Relaxed structures: Ga2NP

In Ga2NP, every Ga atom was replaced by B, Al or In. Each began in the structure of Ga2NP, and the atoms and the lattice relaxed within its symmetry.

Ga2NP (P-4m2), relaxed in RPBE (SIESTA):
{"group": "P-4m2", "cell": {"a": 3.616, "c": 5.098}, "sites": [["Ga", "2g", 0, 0.5, 0.7907], ["N", "1a", 0, 0, 0], ["P", "1c", 0.5, 0.5, 0.5]]}

B2NP (P-4m2), relaxed in LDA (VASP):
{"group": "P-4m2", "cell": {"a": 2.868, "c": 4.113}, "sites": [["B", "2g", 0, 0.5, 0.7951], ["N", "1a", 0, 0, 0], ["P", "1c", 0.5, 0.5, 0.5]]}

B2NP (P-4m2), relaxed in RPBE (SIESTA):
{"group": "P-4m2", "cell": {"a": 2.921, "c": 4.181}, "sites": [["B", "2g", 0, 0.5, 0.7933], ["N", "1a", 0, 0, 0], ["P", "1c", 0.5, 0.5, 0.5]]}

Al2NP (P-4m2), relaxed in LDA (VASP):
{"group": "P-4m2", "cell": {"a": 3.455, "c": 4.858}, "sites": [["Al", "2g", 0, 0.5, 0.8061], ["N", "1a", 0, 0, 0], ["P", "1c", 0.5, 0.5, 0.5]]}

Al2NP (P-4m2), relaxed in RPBE (SIESTA):
{"group": "P-4m2", "cell": {"a": 3.522, "c": 4.951}, "sites": [["Al", "2g", 0, 0.5, 0.8017], ["N", "1a", 0, 0, 0], ["P", "1c", 0.5, 0.5, 0.5]]}

In2NP (P-4m2), relaxed in LDA (VASP):
{"group": "P-4m2", "cell": {"a": 3.813, "c": 5.372}, "sites": [["In", "2g", 0, 0.5, 0.7919], ["N", "1a", 0, 0, 0], ["P", "1c", 0.5, 0.5, 0.5]]}

In2NP (P-4m2), relaxed in RPBE (SIESTA):
{"group": "P-4m2", "cell": {"a": 3.956, "c": 5.576}, "sites": [["In", "2g", 0, 0.5, 0.7888], ["N", "1a", 0, 0, 0], ["P", "1c", 0.5, 0.5, 0.5]]}

Al2NP (P-4m2), held on the lattice of Ga2NP, relaxed in LDA (VASP):
{"group": "P-4m2", "cell": {"a": 3.494, "c": 4.915}, "sites": [["Al", "2g", 0, 0.5, 0.8047], ["N", "1a", 0, 0, 0], ["P", "1c", 0.5, 0.5, 0.5]]}

Al2NP (P-4m2), held on the lattice of Ga2NP, relaxed in r2SCAN (VASP):
{"group": "P-4m2", "cell": {"a": 3.534, "c": 4.959}, "sites": [["Al", "2g", 0, 0.5, 0.8015], ["N", "1a", 0, 0, 0], ["P", "1c", 0.5, 0.5, 0.5]]}

Al2NP (P-4m2), held on the lattice of Ga2NP, relaxed in RPBE (SIESTA):
{"group": "P-4m2", "cell": {"a": 3.617, "c": 5.098}, "sites": [["Al", "2g", 0, 0.5, 0.7984], ["N", "1a", 0, 0, 0], ["P", "1c", 0.5, 0.5, 0.5]]}
